Relaxed structures: MoRuN

In MoRuN, every Mo atom was replaced by V or W. Each began in the structure of MoRuN, and the atoms and the lattice relaxed within its symmetry.

WRuN (I-4m2), unstable to distortion according to a learned potential, relaxed in PBE:
{"group": "I-4m2", "cell": {"a": 4.168, "c": 8.27}, "sites": [["N", "2b", 0, 0, 0.5], ["N", "2d", 0, 0.5, 0.75], ["Ru", "4e", 0, 0, 0.2307], ["W", "4f", 0, 0.5, 0.5013]]}
